Relaxed structures: In4BiSb3

A uniaxial stress strained In4BiSb3 along [001]. Positive strain is tensile. The atoms and the rest of the lattice relaxed, so that the only stress is the imposed one.

In4BiSb3 (P-43m), relaxed in vdW-DF2 (VASP):
{"group": "P-43m", "cell": {"a": 6.902}, "sites": [["Bi", "1b", 0.5, 0.5, 0.5], ["In", "4e", 0.2469, 0.2469, 0.7531], ["Sb", "3d", 0, 0, 0.5]]}

In4BiSb3 (P-43m), relaxed in CAM-B3LYP (VASP):
{"group": "P-43m", "cell": {"a": 6.56}, "sites": [["Bi", "1b", 0.5, 0.5, 0.5], ["In", "4e", 0.247, 0.247, 0.753], ["Sb", "3d", 0, 0, 0.5]]}

In4BiSb3 (P-43m), relaxed in optB88-vdW (CP2K):
{"group": "P-43m", "cell": {"a": 6.725}, "sites": [["Bi", "1b", 0.5, 0.5, 0.5], ["In", "4e", 0.2465, 0.2465, 0.7535], ["Sb", "3d", 0, 0, 0.5]]}

In4BiSb3 (P-43m), +0.8% uniaxial strain along [001], relaxed in r2SCAN (our DFT code):
{"group": "P-42m", "cell": {"a": 6.588, "c": 6.661}, "sites": [["Bi", "1c", 0, 0, 0.5], ["In", "4n", 0.2532, 0.2532, 0.2468], ["Sb", "1b", 0.5, 0.5, 0.5], ["Sb", "2e", 0, 0.5, 0]]}

In4BiSb3 (P-43m), +0.8% uniaxial strain along [001], relaxed in PBEsol (our DFT code):
{"group": "P-42m", "cell": {"a": 6.55, "c": 6.622}, "sites": [["Bi", "1c", 0, 0, 0.5], ["In", "4n", 0.2533, 0.2533, 0.2466], ["Sb", "1b", 0.5, 0.5, 0.5], ["Sb", "2e", 0, 0.5, 0]]}

In4BiSb3 (P-43m), +0.8% uniaxial strain along [001], relaxed in vdW-DF2 (VASP):
{"group": "P-42m", "cell": {"a": 6.882, "c": 6.957}, "sites": [["Bi", "1c", 0, 0, 0.5], ["In", "4n", 0.2531, 0.2531, 0.2468], ["Sb", "1b", 0.5, 0.5, 0.5], ["Sb", "2e", 0, 0.5, 0]]}

In4BiSb3 (P-43m), +0.8% uniaxial strain along [001], relaxed in CAM-B3LYP (VASP):
{"group": "P-42m", "cell": {"a": 6.542, "c": 6.613}, "sites": [["Bi", "1c", 0, 0, 0.5], ["In", "4n", 0.253, 0.253, 0.2471], ["Sb", "1b", 0.5, 0.5, 0.5], ["Sb", "2e", 0, 0.5, 0]]}

In4BiSb3 (P-43m), +0.8% uniaxial strain along [001], relaxed in optB88-vdW (CP2K):
{"group": "P-42m", "cell": {"a": 6.706, "c": 6.778}, "sites": [["Bi", "1c", 0, 0, 0.5], ["In", "4n", 0.2535, 0.2535, 0.2465], ["Sb", "1b", 0.5, 0.5, 0.5], ["Sb", "2e", 0, 0.5, 0]]}

In4BiSb3 (P-43m), +1.6% uniaxial strain along [001], relaxed in r2SCAN (our DFT code):
{"group": "P-42m", "cell": {"a": 6.571, "c": 6.713}, "sites": [["Bi", "1c", 0, 0, 0.5], ["In", "4n", 0.2532, 0.2532, 0.2468], ["Sb", "1b", 0.5, 0.5, 0.5], ["Sb", "2e", 0, 0.5, 0]]}

In4BiSb3 (P-43m), +1.6% uniaxial strain along [001], relaxed in PBEsol (our DFT code):
{"group": "P-42m", "cell": {"a": 6.532, "c": 6.675}, "sites": [["Bi", "1c", 0, 0, 0.5], ["In", "4n", 0.2533, 0.2533, 0.2466], ["Sb", "1b", 0.5, 0.5, 0.5], ["Sb", "2e", 0, 0.5, 0]]}

In4BiSb3 (P-43m), +1.6% uniaxial strain along [001], relaxed in vdW-DF2 (VASP):
{"group": "P-42m", "cell": {"a": 6.863, "c": 7.013}, "sites": [["Bi", "1c", 0, 0, 0.5], ["In", "4n", 0.2531, 0.2531, 0.2468], ["Sb", "1b", 0.5, 0.5, 0.5], ["Sb", "2e", 0, 0.5, 0]]}

In4BiSb3 (P-43m), +1.6% uniaxial strain along [001], relaxed in CAM-B3LYP (VASP):
{"group": "P-42m", "cell": {"a": 6.529, "c": 6.665}, "sites": [["Bi", "1c", 0, 0, 0.5], ["In", "4n", 0.253, 0.253, 0.247], ["Sb", "1b", 0.5, 0.5, 0.5], ["Sb", "2e", 0, 0.5, 0]]}

In4BiSb3 (P-43m), +1.6% uniaxial strain along [001], relaxed in optB88-vdW (CP2K):
{"group": "P-42m", "cell": {"a": 6.687, "c": 6.832}, "sites": [["Bi", "1c", 0, 0, 0.5], ["In", "4n", 0.2534, 0.2534, 0.2465], ["Sb", "1b", 0.5, 0.5, 0.5], ["Sb", "2e", 0, 0.5, 0]]}

In4BiSb3 (P-43m), +2.4% uniaxial strain along [001], relaxed in r2SCAN (our DFT code):
{"group": "P-42m", "cell": {"a": 6.553, "c": 6.766}, "sites": [["Bi", "1c", 0, 0, 0.5], ["In", "4n", 0.2532, 0.2532, 0.2468], ["Sb", "1b", 0.5, 0.5, 0.5], ["Sb", "2e", 0, 0.5, 0]]}

In4BiSb3 (P-43m), +2.4% uniaxial strain along [001], relaxed in PBEsol (our DFT code):
{"group": "P-42m", "cell": {"a": 6.514, "c": 6.728}, "sites": [["Bi", "1c", 0, 0, 0.5], ["In", "4n", 0.2533, 0.2533, 0.2466], ["Sb", "1b", 0.5, 0.5, 0.5], ["Sb", "2e", 0, 0.5, 0]]}

In4BiSb3 (P-43m), +2.4% uniaxial strain along [001], relaxed in LDA (VASP):
{"group": "P-42m", "cell": {"a": 6.453, "c": 6.664}, "sites": [["Bi", "1c", 0, 0, 0.5], ["In", "4n", 0.2533, 0.2533, 0.2467], ["Sb", "1b", 0.5, 0.5, 0.5], ["Sb", "2e", 0, 0.5, 0]]}

In4BiSb3 (P-43m), +2.4% uniaxial strain along [001], relaxed in vdW-DF2 (VASP):
{"group": "P-42m", "cell": {"a": 6.846, "c": 7.068}, "sites": [["Bi", "1c", 0, 0, 0.5], ["In", "4n", 0.2531, 0.2531, 0.2468], ["Sb", "1b", 0.5, 0.5, 0.5], ["Sb", "2e", 0, 0.5, 0]]}

In4BiSb3 (P-43m), +2.4% uniaxial strain along [001], relaxed in optB88-vdW (CP2K):
{"group": "P-42m", "cell": {"a": 6.67, "c": 6.886}, "sites": [["Bi", "1c", 0, 0, 0.5], ["In", "4n", 0.2534, 0.2534, 0.2465], ["Sb", "1b", 0.5, 0.5, 0.5], ["Sb", "2e", 0, 0.5, 0]]}

In4BiSb3 (P-43m), +2.4% uniaxial strain along [001], other dimensions held, relaxed in r2SCAN (our DFT code):
{"group": "P-42m", "cell": {"a": 6.608, "c": 6.766}, "sites": [["Bi", "1c", 0, 0, 0.5], ["In", "4n", 0.2532, 0.2532, 0.2468], ["Sb", "1b", 0.5, 0.5, 0.5], ["Sb", "2e", 0, 0.5, 0]]}

In4BiSb3 (P-43m), +2.4% uniaxial strain along [001], other dimensions held, relaxed in PBEsol (our DFT code):
{"group": "P-42m", "cell": {"a": 6.57, "c": 6.728}, "sites": [["Bi", "1c", 0, 0, 0.5], ["In", "4n", 0.2533, 0.2533, 0.2466], ["Sb", "1b", 0.5, 0.5, 0.5], ["Sb", "2e", 0, 0.5, 0]]}

In4BiSb3 (P-43m), +2.4% uniaxial strain along [001], other dimensions held, relaxed in vdW-DF2 (VASP):
{"group": "P-42m", "cell": {"a": 6.902, "c": 7.068}, "sites": [["Bi", "1c", 0, 0, 0.5], ["In", "4n", 0.2531, 0.2531, 0.2468], ["Sb", "1b", 0.5, 0.5, 0.5], ["Sb", "2e", 0, 0.5, 0]]}

In4BiSb3 (P-43m), +2.4% uniaxial strain along [001], other dimensions held, relaxed in optB88-vdW (CP2K):
{"group": "P-42m", "cell": {"a": 6.724, "c": 6.886}, "sites": [["Bi", "1c", 0, 0, 0.5], ["In", "4n", 0.2534, 0.2534, 0.2465], ["Sb", "1b", 0.5, 0.5, 0.5], ["Sb", "2e", 0, 0.5, 0]]}
